Relaxed structures: CdZn3Se3Te

A uniaxial stress strained CdZn3Se3Te along [001]. Positive strain is tensile. Indices refer to the conventional cell of the ordered crystal (Cm). The atoms and the rest of the lattice relaxed, so that the only stress is the imposed one.

CdZn3Se3Te (Cm), relaxed in LDA (CP2K):
{"group": "Cm", "cell": {"a": 15.286, "b": 4.081, "c": 7.097, "beta": 117.58}, "sites": [["Cd", "2a", 0.0122, 0, 0.6646], ["Se", "2a", 0.1815, 0.5, 0.3475], ["Se", "2a", 0.2019, 0, 0.8741], ["Se", "2a", 0.4356, 0.5, 0.2556], ["Te", "2a", 0.4274, 0, 0.7706], ["Zn", "2a", 0.0001, 0.5, 0.1754], ["Zn", "2a", 0.2376, 0, 0.5683], ["Zn", "2a", 0.2536, 0.5, 0.094]]}

CdZn3Se3Te (Cm), -3% uniaxial strain along [001], relaxed in HSE06 (our DFT code):
{"group": "Cm", "cell": {"a": 15.542, "b": 4.214, "c": 7.032, "beta": 116.86}, "sites": [["Cd", "2a", 0.4868, 0.5, 0.6425], ["Se", "2a", 0.064, 0, 0.3803], ["Se", "2a", 0.2989, 0.5, 0.4763], ["Se", "2a", 0.3193, 0, 0.9891], ["Te", "2a", 0.0733, 0.5, 0.9084], ["Zn", "2a", 0.0005, 0.5, 0.1744], ["Zn", "2a", 0.2446, 0, 0.5852], ["Zn", "2a", 0.2625, 0.5, 0.0938]]}

CdZn3Se3Te (Cm), -3% uniaxial strain along [001], relaxed in PBEsol (our DFT code):
{"group": "Cm", "cell": {"a": 15.371, "b": 4.165, "c": 6.94, "beta": 116.81}, "sites": [["Cd", "2a", 0.0146, 0, 0.3596], ["Se", "2a", 0.1798, 0.5, 0.0093], ["Se", "2a", 0.2024, 0, 0.5234], ["Se", "2a", 0.4359, 0.5, 0.6206], ["Te", "2a", 0.4258, 0, 0.0924], ["Zn", "2a", 0.2367, 0, 0.9054], ["Zn", "2a", 0.2558, 0.5, 0.413], ["Zn", "2a", 0.4991, 0, 0.8263]]}

CdZn3Se3Te (Cm), -3% uniaxial strain along [001], relaxed in r2SCAN (our DFT code):
{"group": "Cm", "cell": {"a": 15.485, "b": 4.192, "c": 6.991, "beta": 116.8}, "sites": [["Cd", "2a", 0.4854, 0.5, 0.6404], ["Se", "2a", 0.0642, 0, 0.3795], ["Se", "2a", 0.2977, 0.5, 0.4765], ["Se", "2a", 0.3203, 0, 0.9909], ["Te", "2a", 0.0742, 0.5, 0.9078], ["Zn", "2a", 0.0011, 0.5, 0.1737], ["Zn", "2a", 0.2441, 0, 0.5866], ["Zn", "2a", 0.263, 0.5, 0.0946]]}

CdZn3Se3Te (Cm), -3% uniaxial strain along [001], relaxed in LDA (CP2K):
{"group": "Cm", "cell": {"a": 15.261, "b": 4.132, "c": 6.884, "beta": 116.76}, "sites": [["Cd", "2a", 0.4853, 0.5, 0.6394], ["Se", "2a", 0.0644, 0, 0.3788], ["Se", "2a", 0.2974, 0.5, 0.4766], ["Se", "2a", 0.3202, 0, 0.991], ["Te", "2a", 0.0744, 0.5, 0.9081], ["Zn", "2a", 0.0007, 0.5, 0.174], ["Zn", "2a", 0.2443, 0, 0.5876], ["Zn", "2a", 0.2634, 0.5, 0.0947]]}

CdZn3Se3Te (Cm), -1.5% uniaxial strain along [001], relaxed in HSE06 (our DFT code):
{"group": "Cm", "cell": {"a": 15.561, "b": 4.188, "c": 7.141, "beta": 117.3}, "sites": [["Cd", "2a", 0.0121, 0, 0.6671], ["Se", "2a", 0.1814, 0.5, 0.3488], ["Se", "2a", 0.2008, 0, 0.8746], ["Se", "2a", 0.4361, 0.5, 0.2555], ["Te", "2a", 0.4275, 0, 0.7672], ["Zn", "2a", 0.2379, 0, 0.5686], ["Zn", "2a", 0.2545, 0.5, 0.0935], ["Zn", "2a", 0.4998, 0, 0.1748]]}

CdZn3Se3Te (Cm), -1.5% uniaxial strain along [001], relaxed in PBEsol (our DFT code):
{"group": "Cm", "cell": {"a": 15.387, "b": 4.137, "c": 7.047, "beta": 117.22}, "sites": [["Cd", "2a", 0.0134, 0, 0.6676], ["Se", "2a", 0.1807, 0.5, 0.3485], ["Se", "2a", 0.202, 0, 0.8771], ["Se", "2a", 0.4359, 0.5, 0.2542], ["Te", "2a", 0.4267, 0, 0.7652], ["Zn", "2a", 0.2372, 0, 0.568], ["Zn", "2a", 0.2548, 0.5, 0.0958], ["Zn", "2a", 0.4995, 0, 0.1736]]}

CdZn3Se3Te (Cm), -1.5% uniaxial strain along [001], relaxed in r2SCAN (our DFT code):
{"group": "Cm", "cell": {"a": 15.505, "b": 4.165, "c": 7.099, "beta": 117.23}, "sites": [["Cd", "2a", 0.0133, 0, 0.6674], ["Se", "2a", 0.1806, 0.5, 0.3487], ["Se", "2a", 0.2019, 0, 0.8771], ["Se", "2a", 0.4358, 0.5, 0.254], ["Te", "2a", 0.4266, 0, 0.7653], ["Zn", "2a", 0.2375, 0, 0.5687], ["Zn", "2a", 0.255, 0.5, 0.0958], ["Zn", "2a", 0.4993, 0, 0.1731]]}

CdZn3Se3Te (Cm), -1.5% uniaxial strain along [001], relaxed in LDA (CP2K):
{"group": "Cm", "cell": {"a": 15.279, "b": 4.105, "c": 6.991, "beta": 117.2}, "sites": [["Cd", "2a", 0.0135, 0, 0.6667], ["Se", "2a", 0.1806, 0.5, 0.3488], ["Se", "2a", 0.2023, 0, 0.8776], ["Se", "2a", 0.4356, 0.5, 0.253], ["Te", "2a", 0.4266, 0, 0.7654], ["Zn", "2a", 0.2372, 0, 0.568], ["Zn", "2a", 0.2546, 0.5, 0.0962], ["Zn", "2a", 0.4997, 0, 0.1742]]}

CdZn3Se3Te (Cm), +1.5% uniaxial strain along [001], relaxed in HSE06 (our DFT code):
{"group": "Cm", "cell": {"a": 15.581, "b": 4.14, "c": 7.358, "beta": 118.11}, "sites": [["Cd", "2a", 0.0096, 0, 0.6632], ["Se", "2a", 0.1829, 0.5, 0.3464], ["Se", "2a", 0.2002, 0, 0.8684], ["Se", "2a", 0.4363, 0.5, 0.2605], ["Te", "2a", 0.429, 0, 0.7767], ["Zn", "2a", 0.0005, 0.5, 0.177], ["Zn", "2a", 0.2386, 0, 0.5688], ["Zn", "2a", 0.2529, 0.5, 0.089]]}

CdZn3Se3Te (Cm), +1.5% uniaxial strain along [001], relaxed in PBEsol (our DFT code):
{"group": "Cm", "cell": {"a": 15.402, "b": 4.088, "c": 7.262, "beta": 118.02}, "sites": [["Cd", "2a", 0.0108, 0, 0.6637], ["Se", "2a", 0.1823, 0.5, 0.3457], ["Se", "2a", 0.2014, 0, 0.87], ["Se", "2a", 0.436, 0.5, 0.2596], ["Te", "2a", 0.4284, 0, 0.7758], ["Zn", "2a", 0.0001, 0.5, 0.1763], ["Zn", "2a", 0.2381, 0, 0.5681], ["Zn", "2a", 0.253, 0.5, 0.0908]]}

CdZn3Se3Te (Cm), +1.5% uniaxial strain along [001], relaxed in r2SCAN (our DFT code):
{"group": "Cm", "cell": {"a": 15.523, "b": 4.117, "c": 7.315, "beta": 118.03}, "sites": [["Cd", "2a", 0.0106, 0, 0.6635], ["Se", "2a", 0.1822, 0.5, 0.346], ["Se", "2a", 0.2012, 0, 0.8702], ["Se", "2a", 0.436, 0.5, 0.2593], ["Te", "2a", 0.4283, 0, 0.7757], ["Zn", "2a", 0.0001, 0.5, 0.176], ["Zn", "2a", 0.2383, 0, 0.5686], ["Zn", "2a", 0.2533, 0.5, 0.0906]]}

CdZn3Se3Te (Cm), +1.5% uniaxial strain along [001], relaxed in LDA (CP2K):
{"group": "Cm", "cell": {"a": 15.292, "b": 4.057, "c": 7.204, "beta": 117.98}, "sites": [["Cd", "2a", 0.0109, 0, 0.6628], ["Se", "2a", 0.1823, 0.5, 0.346], ["Se", "2a", 0.2016, 0, 0.8706], ["Se", "2a", 0.4357, 0.5, 0.2583], ["Te", "2a", 0.4283, 0, 0.7757], ["Zn", "2a", 0.0004, 0.5, 0.1768], ["Zn", "2a", 0.238, 0, 0.5683], ["Zn", "2a", 0.2528, 0.5, 0.0915]]}

CdZn3Se3Te (Cm), +3% uniaxial strain along [001], relaxed in HSE06 (our DFT code):
{"group": "Cm", "cell": {"a": 15.591, "b": 4.119, "c": 7.467, "beta": 118.54}, "sites": [["Cd", "2a", 0.0083, 0, 0.6618], ["Se", "2a", 0.1836, 0.5, 0.3453], ["Se", "2a", 0.2, 0, 0.8656], ["Se", "2a", 0.4365, 0.5, 0.263], ["Te", "2a", 0.4298, 0, 0.7811], ["Zn", "2a", 0.0007, 0.5, 0.1783], ["Zn", "2a", 0.2389, 0, 0.5684], ["Zn", "2a", 0.2523, 0.5, 0.0865]]}

CdZn3Se3Te (Cm), +3% uniaxial strain along [001], relaxed in PBEsol (our DFT code):
{"group": "Cm", "cell": {"a": 15.41, "b": 4.067, "c": 7.369, "beta": 118.44}, "sites": [["Cd", "2a", 0.0095, 0, 0.6624], ["Se", "2a", 0.183, 0.5, 0.3443], ["Se", "2a", 0.2011, 0, 0.8669], ["Se", "2a", 0.4362, 0.5, 0.2623], ["Te", "2a", 0.4291, 0, 0.7805], ["Zn", "2a", 0.0004, 0.5, 0.1777], ["Zn", "2a", 0.2384, 0, 0.5677], ["Zn", "2a", 0.2522, 0.5, 0.0881]]}

CdZn3Se3Te (Cm), +3% uniaxial strain along [001], relaxed in r2SCAN (our DFT code):
{"group": "Cm", "cell": {"a": 15.533, "b": 4.096, "c": 7.423, "beta": 118.46}, "sites": [["Cd", "2a", 0.0092, 0, 0.662], ["Se", "2a", 0.183, 0.5, 0.3449], ["Se", "2a", 0.2008, 0, 0.8673], ["Se", "2a", 0.4362, 0.5, 0.2618], ["Te", "2a", 0.429, 0, 0.7804], ["Zn", "2a", 0.0004, 0.5, 0.1773], ["Zn", "2a", 0.2386, 0, 0.5684], ["Zn", "2a", 0.2526, 0.5, 0.088]]}

CdZn3Se3Te (Cm), +3% uniaxial strain along [001], relaxed in LDA (CP2K):
{"group": "Cm", "cell": {"a": 15.299, "b": 4.035, "c": 7.31, "beta": 118.4}, "sites": [["Cd", "2a", 0.0097, 0, 0.6613], ["Se", "2a", 0.183, 0.5, 0.3447], ["Se", "2a", 0.2014, 0, 0.8676], ["Se", "2a", 0.4358, 0.5, 0.2609], ["Te", "2a", 0.4291, 0, 0.7804], ["Zn", "2a", 0.0006, 0.5, 0.178], ["Zn", "2a", 0.2384, 0, 0.568], ["Zn", "2a", 0.252, 0.5, 0.089]]}

CdZn3Se3Te (Cm), +3% uniaxial strain along [001], other dimensions held, relaxed in HSE06 (our DFT code):
{"group": "Cm", "cell": {"a": 15.674, "b": 4.163, "c": 7.467, "beta": 118.4}, "sites": [["Cd", "2a", 0.0082, 0, 0.6622], ["Se", "2a", 0.1835, 0.5, 0.3465], ["Se", "2a", 0.1996, 0, 0.8665], ["Se", "2a", 0.4366, 0.5, 0.2619], ["Te", "2a", 0.4297, 0, 0.7795], ["Zn", "2a", 0.0008, 0.5, 0.178], ["Zn", "2a", 0.2389, 0, 0.569], ["Zn", "2a", 0.2527, 0.5, 0.0865]]}

CdZn3Se3Te (Cm), +3% uniaxial strain along [001], other dimensions held, relaxed in PBEsol (our DFT code):
{"group": "Cm", "cell": {"a": 15.496, "b": 4.112, "c": 7.369, "beta": 118.31}, "sites": [["Cd", "2a", 0.0092, 0, 0.6626], ["Se", "2a", 0.183, 0.5, 0.3457], ["Se", "2a", 0.2007, 0, 0.8678], ["Se", "2a", 0.4364, 0.5, 0.261], ["Te", "2a", 0.4291, 0, 0.7788], ["Zn", "2a", 0.0005, 0.5, 0.1775], ["Zn", "2a", 0.2385, 0, 0.5684], ["Zn", "2a", 0.2526, 0.5, 0.0882]]}

CdZn3Se3Te (Cm), +3% uniaxial strain along [001], other dimensions held, relaxed in r2SCAN (our DFT code):
{"group": "Cm", "cell": {"a": 15.616, "b": 4.14, "c": 7.423, "beta": 118.32}, "sites": [["Cd", "2a", 0.0091, 0, 0.6623], ["Se", "2a", 0.1829, 0.5, 0.3462], ["Se", "2a", 0.2005, 0, 0.8682], ["Se", "2a", 0.4364, 0.5, 0.2606], ["Te", "2a", 0.429, 0, 0.7787], ["Zn", "2a", 0.0005, 0.5, 0.177], ["Zn", "2a", 0.2387, 0, 0.5689], ["Zn", "2a", 0.253, 0.5, 0.088]]}

CdZn3Se3Te (Cm), +3% uniaxial strain along [001], other dimensions held, relaxed in LDA (CP2K):
{"group": "Cm", "cell": {"a": 15.386, "b": 4.08, "c": 7.31, "beta": 118.28}, "sites": [["Cd", "2a", 0.0094, 0, 0.6617], ["Se", "2a", 0.183, 0.5, 0.346], ["Se", "2a", 0.2009, 0, 0.8684], ["Se", "2a", 0.4361, 0.5, 0.2597], ["Te", "2a", 0.429, 0, 0.7787], ["Zn", "2a", 0.0007, 0.5, 0.1778], ["Zn", "2a", 0.2384, 0, 0.5686], ["Zn", "2a", 0.2524, 0.5, 0.089]]}
